Trigonal La2Au from first principles

La2Au was modelled from La2Rh (R-3m) by replacing Rh by Au.

Structure relaxed by r2SCAN in our DFT code. Relaxed separately: PBEsol (our DFT code).

Computing times, on virtual CPUs of a shared AMD EPYC server
Method | k-points | One run
r2SCAN (our DFT code) | 10×10×10 | 36 s on 1 CPU
r2SCAN (VASP) | 10×10×10 | not given
PBEsol (our DFT code) | 10×10×10 | 24 s on 1 CPU
revTPSS (VASP) | 10×10×10 | not given
HSE06 (our DFT code) | 8×8×8 | 37 s on 4 CPUs
HSEsol (our DFT code) | 8×8×8 | 38 s on 4 CPUs
One run is the wall time to compute the 3-atom cell from scratch, at fixed geometry with those k-points, plus any analysis of its bands, orbitals and charges, which differs between methods.

The cell's proportions changed by 24% as it relaxed. A machine-learned potential finds that this structure, once disturbed, distorts and gains at least 84 meV per atom. The plasma energy is the unscreened one, from the bands' slopes on the Fermi surface, which was sampled on a fine grid of its own, and not on the k-mesh. It is not the plasmon's energy, which is shifted by transitions between bands. Among metals that have been measured, Drude fits to optical data mostly come within 10% of such values for simple and noble metals. They are up to about 40% lower for transition metals and their compounds, and lower still for strongly correlated ones. The mean over directions is a root mean square. Spin-orbit coupling can matter with Au: in tests on metals with 5d elements, it lowered the plasma energy by 5% typically and 17% at most. The product ρλ of resistivity and mean free path follows from the Fermi surface alone, which was sampled on a fine grid of its own, and not on the k-mesh. It assumes one mean free path λ for all electrons, and gives neither ρ nor λ by itself. The smaller it is, the less resistivity a thin film's or wire's surfaces add. As a guide to real films it is rough: among metals that have been measured, fits to resistivity against thickness match it for some, and are larger for most, at times tenfold. The mean over directions is a harmonic one. Spin-orbit coupling can matter with Au: in tests on W and Pt, it raised ρλ by 10 to 25%.

The crystal is trigonal (R-3m). Its primitive cell in POSCAR format:
La2Au
1.0
-2.4203 4.1921 0
2.4203 4.1921 0
-2.4203 -1.3974 -4.8879
Au La
1 2
Direct
0 0 0
0.2446 0.5108 0.2663
0.7554 0.4892 0.7337

At 0 K, PBEsol finds almost no stiffness against one strain.

Method | Formation energy (eV/atom) | Volume per atom (Å³) | Drude plasma energy (mean over directions), in eV | Resistivity times mean free path, ρλ (mean over directions), in 10⁻¹⁶ Ω m²
r2SCAN | −0.461 | 33.06 | 3.49 | 13.4
PBEsol | −0.358 | 30.80 | 4.03 | 11.3

It has no band gap in r2SCAN, and the states at the Fermi level are mainly La d. It has none in HSE06 or HSEsol either. Local-orbital PBEsol in the program SIESTA has no result, as it relaxes the crystal to another structure.

A sample of this composition has been made, with a cell that fits Pnma (Ovchinnikov et al., 2021).